Relaxed structures: PtNi2Cu4

The amount of Co in PtNi2Cu4 was varied, by putting it in place of one Cu atom (next to 6 Cu, 3 Ni and 3 Pt) in cells of 28 and 7 atoms. In each cell the atoms and the lattice relaxed.

Co substituting for Cu (next to 6 Cu, 3 Ni and 3 Pt) in PtNi2Cu4 (R3m), 6.25% Co, spin-polarized, relaxed in PBEsol:
{"group": "R3m", "cell": {"a": 5.159, "c": 42.876}, "sites": [["Co", "3a", 0, 0, 0.7902], ["Cu", "3a", 0, 0, 0.2147], ["Cu", "3a", 0, 0, 0.3537], ["Cu", "3a", 0, 0, 0.6402], ["Cu", "9b", 0.0002, 0.5001, 0.6403], ["Cu", "9b", 0.0003, 0.5002, 0.7897], ["Cu", "9b", 0.0009, 0.5005, 0.3538], ["Cu", "9b", 0.1668, 0.3336, 0.5481], ["Ni", "3a", 0, 0, 0.5023], ["Ni", "3a", 0, 0, 0.9276], ["Ni", "9b", 0.0004, 0.5002, 0.9275], ["Ni", "9b", 0.0033, 0.5017, 0.5016], ["Pt", "3a", 0, 0, 0.0714], ["Pt", "9b", 0.1667, 0.3335, 0.4055]]}

Co substituting for Cu (next to 6 Cu, 3 Ni and 3 Pt) in PtNi2Cu4 (R3m), 25% Co, spin-polarized, relaxed in PBEsol:
7
Lattice="2.569 0 0 -1.2845 -2.2249 0 0 1.4832 -14.3023" pbc="T T T"
Ni 1.285 -0.742 -14.256
Cu 0 0 -12.243
Ni 1.285 0.742 -10.263
Cu 1.285 -0.742 -8.284
Cu 0 0 -6.269
Pt 0 -1.483 -4.041
Co 1.285 -0.742 -1.854
